Relaxed structures: SrHg2Si2

Biaxial strain was applied to SrHg2Si2 in the (001) plane. Positive strain is tensile. Indices refer to the conventional cell of the ordered crystal (Imm2). The atoms and the rest of the lattice relaxed, so that the only stress is the imposed one.

SrHg2Si2 (Imm2), -2.4% biaxial strain in the (001) plane, relaxed in PBE (VASP):
{"group": "Imm2", "cell": {"a": 3.964, "b": 5.105, "c": 11.435}, "sites": [["Hg", "2a", 0, 0, 0.7168], ["Hg", "2b", 0, 0.5, 0.4023], ["Si", "2a", 0, 0, 0.259], ["Si", "2b", 0, 0.5, 0.635], ["Sr", "2b", 0, 0.5, 0.9869]]}

SrHg2Si2 (Imm2), -1.2% biaxial strain in the (001) plane, relaxed in PBE (VASP):
{"group": "Imm2", "cell": {"a": 4.013, "b": 5.168, "c": 11.342}, "sites": [["Hg", "2a", 0, 0, 0.4022], ["Hg", "2b", 0, 0.5, 0.717], ["Si", "2a", 0, 0, 0.6359], ["Si", "2b", 0, 0.5, 0.2589], ["Sr", "2a", 0, 0, 0.9859]]}

SrHg2Si2 (Imm2), +1.2% biaxial strain in the (001) plane, relaxed in PBE (VASP):
{"group": "Imm2", "cell": {"a": 4.11, "b": 5.294, "c": 11.173}, "sites": [["Hg", "2a", 0, 0, 0.4019], ["Hg", "2b", 0, 0.5, 0.7171], ["Si", "2a", 0, 0, 0.6379], ["Si", "2b", 0, 0.5, 0.2589], ["Sr", "2a", 0, 0, 0.9841]]}

SrHg2Si2 (Imm2), +2.4% biaxial strain in the (001) plane, relaxed in PBE (VASP):
{"group": "Imm2", "cell": {"a": 4.159, "b": 5.356, "c": 11.085}, "sites": [["Hg", "2a", 0, 0, 0.7171], ["Hg", "2b", 0, 0.5, 0.4017], ["Si", "2a", 0, 0, 0.2587], ["Si", "2b", 0, 0.5, 0.6391], ["Sr", "2b", 0, 0.5, 0.9833]]}

SrHg2Si2 (Imm2), +2.4% biaxial strain in the (001) plane, other dimensions held, relaxed in PBE (VASP):
{"group": "Imm2", "cell": {"a": 4.159, "b": 5.356, "c": 11.256}, "sites": [["Hg", "2a", 0, 0, 0.4019], ["Hg", "2b", 0, 0.5, 0.7174], ["Si", "2a", 0, 0, 0.639], ["Si", "2b", 0, 0.5, 0.2583], ["Sr", "2a", 0, 0, 0.9834]]}
